Relaxed structures: MgLa2SnO6

In MgLa2SnO6, every La atom was replaced by Y or Lu. Each began in the structure of MgLa2SnO6, and the atoms and the lattice relaxed within its symmetry.

MgLa2SnO6 (R-3), relaxed in r2SCAN+D3(BJ) (our DFT code):
{"group": "R-3", "cell": {"a": 5.689, "c": 13.65}, "sites": [["La", "6c", 0, 0, 0.2499], ["Mg", "3a", 0, 0, 0], ["O", "18f", 0.0021, 0.4193, 0.2504], ["Sn", "3b", 0, 0, 0.5]]}

MgLa2SnO6 (R-3), relaxed in OFR2 (VASP):
{"group": "R-3", "cell": {"a": 5.692, "c": 13.625}, "sites": [["La", "6c", 0, 0, 0.2499], ["Mg", "3a", 0, 0, 0], ["O", "18f", 0.001, 0.4153, 0.2507], ["Sn", "3b", 0, 0, 0.5]]}

MgY2SnO6 (R-3), relaxed in PBEsol (VASP):
{"group": "R-3", "cell": {"a": 5.561, "c": 13.986}, "sites": [["Mg", "3a", 0, 0, 0], ["O", "18f", 0.0199, 0.6182, 0.2576], ["Sn", "3b", 0, 0, 0.5], ["Y", "6c", 0, 0, 0.278]]}

MgY2SnO6 (R-3), relaxed in LDA (our DFT code):
{"group": "R-3", "cell": {"a": 5.508, "c": 13.759}, "sites": [["Mg", "3a", 0, 0, 0], ["O", "18f", 0.0186, 0.616, 0.2575], ["Sn", "3b", 0, 0, 0.5], ["Y", "6c", 0, 0, 0.2761]]}

MgY2SnO6 (R-3), relaxed in r2SCAN+D3(BJ) (our DFT code):
{"group": "R-3", "cell": {"a": 5.554, "c": 13.777}, "sites": [["Mg", "3a", 0, 0, 0], ["O", "18f", 0.017, 0.6145, 0.2562], ["Sn", "3b", 0, 0, 0.5], ["Y", "6c", 0, 0, 0.273]]}

MgY2SnO6 (R-3), relaxed in OFR2 (VASP):
{"group": "R-3", "cell": {"a": 5.555, "c": 13.909}, "sites": [["Mg", "3a", 0, 0, 0], ["O", "18f", 0.0181, 0.4014, 0.2572], ["Sn", "3b", 0, 0, 0.5], ["Y", "6c", 0, 0, 0.2762]]}

MgLu2SnO6 (R-3), relaxed in PBEsol (VASP):
{"group": "R-3", "cell": {"a": 5.503, "c": 14.257}, "sites": [["Lu", "6c", 0, 0, 0.286], ["Mg", "3a", 0, 0, 0], ["O", "18f", 0.0235, 0.3966, 0.2583], ["Sn", "3b", 0, 0, 0.5]]}

MgLu2SnO6 (R-3), relaxed in LDA (our DFT code):
{"group": "R-3", "cell": {"a": 5.439, "c": 14.094}, "sites": [["Lu", "6c", 0, 0, 0.2858], ["Mg", "3a", 0, 0, 0], ["O", "18f", 0.0232, 0.3965, 0.2586], ["Sn", "3b", 0, 0, 0.5]]}

MgLu2SnO6 (R-3), relaxed in r2SCAN+D3(BJ) (our DFT code):
{"group": "R-3", "cell": {"a": 5.487, "c": 14.116}, "sites": [["Lu", "6c", 0, 0, 0.2839], ["Mg", "3a", 0, 0, 0], ["O", "18f", 0.0224, 0.6255, 0.2576], ["Sn", "3b", 0, 0, 0.5]]}

MgLu2SnO6 (R-3), relaxed in OFR2 (VASP):
{"group": "R-3", "cell": {"a": 5.492, "c": 14.22}, "sites": [["Lu", "6c", 0, 0, 0.2855], ["Mg", "3a", 0, 0, 0], ["O", "18f", 0.0224, 0.626, 0.2582], ["Sn", "3b", 0, 0, 0.5]]}

MgLu2SnO6 (R-3), held on the lattice of MgLa2SnO6, relaxed in r2SCAN (our DFT code):
{"group": "R-3", "cell": {"a": 5.708, "c": 13.71}, "sites": [["Lu", "6c", 0, 0, 0.2813], ["Mg", "3a", 0, 0, 0], ["O", "18f", 0.0284, 0.3949, 0.2582], ["Sn", "3b", 0, 0, 0.5]]}

MgLu2SnO6 (R-3), held on the lattice of MgLa2SnO6, relaxed in PBEsol (VASP):
{"group": "R-3", "cell": {"a": 5.697, "c": 13.624}, "sites": [["Lu", "6c", 0, 0, 0.2807], ["Mg", "3a", 0, 0, 0], ["O", "18f", 0.0267, 0.3944, 0.2587], ["Sn", "3b", 0, 0, 0.5]]}

MgLu2SnO6 (R-3), held on the lattice of MgLa2SnO6, relaxed in LDA (our DFT code):
{"group": "R-3", "cell": {"a": 5.643, "c": 13.464}, "sites": [["Lu", "6c", 0, 0, 0.2805], ["Mg", "3a", 0, 0, 0], ["O", "18f", 0.0269, 0.3941, 0.2589], ["Sn", "3b", 0, 0, 0.5]]}

MgLu2SnO6 (R-3), held on the lattice of MgLa2SnO6, relaxed in r2SCAN+D3(BJ) (our DFT code):
{"group": "R-3", "cell": {"a": 5.689, "c": 13.65}, "sites": [["Lu", "6c", 0, 0, 0.2804], ["Mg", "3a", 0, 0, 0], ["O", "18f", 0.0271, 0.3949, 0.2581], ["Sn", "3b", 0, 0, 0.5]]}

MgLu2SnO6 (R-3), held on the lattice of MgLa2SnO6, relaxed in OFR2 (VASP):
{"group": "R-3", "cell": {"a": 5.691, "c": 13.625}, "sites": [["Lu", "6c", 0, 0, 0.2805], ["Mg", "3a", 0, 0, 0], ["O", "18f", 0.0259, 0.3941, 0.2586], ["Sn", "3b", 0, 0, 0.5]]}
